Relaxed structures: PdCu5

Films of PdCu5 with (100) faces were cut to different thicknesses. Each has the bulk's composition, and bare surfaces. The in-plane lattice was held at the bulk's, and all atoms relaxed.

PdCu5 (Cmmm), relaxed in r2SCAN:
{"group": "Cmmm", "cell": {"a": 3.678, "b": 10.778, "c": 3.654}, "sites": [["Cu", "2c", 0, 0.5, 0.5], ["Cu", "4i", 0, 0.3293, 0], ["Cu", "4j", 0, 0.1704, 0.5], ["Pd", "2a", 0, 0, 0]]}

PdCu5 (Cmmm), relaxed in PBEsol:
{"group": "Cmmm", "cell": {"a": 3.659, "b": 10.736, "c": 3.637}, "sites": [["Cu", "2c", 0, 0.5, 0.5], ["Cu", "4i", 0, 0.3295, 0], ["Cu", "4j", 0, 0.1702, 0.5], ["Pd", "2a", 0, 0, 0]]}

The (100) surface of PdCu5 (Cmmm), 3.7 Å film, relaxed in r2SCAN:
12
Lattice="10.7777 0 0 0 3.6537 0 0 0 14.8295" pbc="T T F"
Pd 5.389 0 6.354
Cu 3.505 1.827 6.504
Cu 7.272 1.827 6.504
Cu 1.761 0 6.633
Cu 9.016 0 6.633
Cu 0 1.827 6.685
Cu 5.389 1.827 8.145
Cu 3.627 0 8.197
Cu 7.15 0 8.197
Cu 1.883 1.827 8.325
Cu 8.894 1.827 8.325
Pd 0 0 8.475

The (100) surface of PdCu5 (Cmmm), 3.7 Å film, relaxed in PBEsol:
12
Lattice="10.7361 0 0 0 3.637 0 0 0 14.8295" pbc="T T F"
Pd 5.368 0 6.385
Cu 3.504 1.819 6.514
Cu 7.233 1.819 6.514
Cu 1.764 0 6.621
Cu 8.973 0 6.621
Cu 0 1.819 6.663
Cu 3.605 0 8.209
Cu 7.132 0 8.209
Cu 5.368 1.819 8.167
Cu 1.865 1.819 8.315
Cu 8.872 1.819 8.315
Pd 0 0 8.444

The (100) surface of PdCu5 (Cmmm), 5.5 Å film, relaxed in r2SCAN:
18
Lattice="10.7777 0 0 0 3.6537 0 0 0 16.659" pbc="T T F"
Pd 5.389 0 6.444
Cu 0 1.827 6.537
Cu 1.848 0 6.568
Cu 8.93 0 6.568
Cu 3.557 1.827 6.57
Cu 7.221 1.827 6.57
Pd 0 0 8.329
Cu 3.614 0 8.329
Cu 7.164 0 8.329
Cu 1.845 1.827 8.329
Cu 5.389 1.827 8.329
Cu 8.932 1.827 8.329
Cu 1.848 0 10.091
Cu 8.93 0 10.091
Cu 0 1.827 10.122
Cu 3.557 1.827 10.088
Cu 7.221 1.827 10.088
Pd 5.389 0 10.215

The (100) surface of PdCu5 (Cmmm), 5.5 Å film, relaxed in PBEsol:
18
Lattice="10.7361 0 0 0 3.637 0 0 0 16.659" pbc="T T F"
Pd 5.368 0 6.459
Cu 0 1.819 6.543
Cu 1.839 0 6.571
Cu 8.898 0 6.571
Cu 3.545 1.819 6.573
Cu 7.191 1.819 6.573
Pd 0 0 8.329
Cu 3.597 0 8.329
Cu 7.139 0 8.329
Cu 1.835 1.819 8.329
Cu 5.368 1.819 8.329
Cu 8.901 1.819 8.329
Cu 1.839 0 10.088
Cu 8.898 0 10.088
Cu 0 1.819 10.116
Cu 3.545 1.819 10.086
Cu 7.191 1.819 10.086
Pd 5.368 0 10.2

The (100) surface of PdCu5 (Cmmm), 7.3 Å film, relaxed in r2SCAN:
24
Lattice="10.7777 0 0 0 3.6537 0 0 0 18.4884" pbc="T T F"
Pd 5.389 0 6.453
Cu 0 1.827 6.529
Cu 1.839 0 6.553
Cu 8.939 0 6.553
Cu 3.55 1.827 6.574
Cu 7.228 1.827 6.574
Pd 0 0 8.309
Cu 3.571 0 8.314
Cu 7.207 0 8.314
Cu 1.836 1.827 8.331
Cu 5.389 1.827 8.3
Cu 8.942 1.827 8.331
Cu 1.818 0 10.174
Pd 5.389 0 10.18
Cu 8.96 0 10.174
Cu 0 1.827 10.188
Cu 3.553 1.827 10.157
Cu 7.224 1.827 10.157
Cu 3.55 0 11.935
Cu 7.227 0 11.935
Cu 1.839 1.827 11.914
Cu 8.939 1.827 11.914
Pd 0 0 12.035
Cu 5.389 1.827 11.959

The (100) surface of PdCu5 (Cmmm), 7.3 Å film, relaxed in PBEsol:
24
Lattice="10.7361 0 0 0 3.637 0 0 0 18.4884" pbc="T T F"
Pd 5.368 0 6.472
Cu 0 1.819 6.54
Cu 1.829 0 6.563
Cu 8.907 0 6.563
Cu 3.539 1.819 6.582
Cu 7.197 1.819 6.582
Pd 0 0 8.314
Cu 3.557 0 8.32
Cu 7.179 0 8.32
Cu 1.826 1.819 8.335
Cu 5.368 1.819 8.306
Cu 8.91 1.819 8.335
Cu 1.811 0 10.169
Pd 5.368 0 10.174
Cu 8.926 0 10.169
Cu 0 1.819 10.182
Cu 3.542 1.819 10.153
Cu 7.194 1.819 10.153
Cu 3.539 0 11.925
Cu 7.197 0 11.925
Cu 1.829 1.819 11.907
Cu 5.368 1.819 11.949
Cu 8.907 1.819 11.907
Pd 0 0 12.017
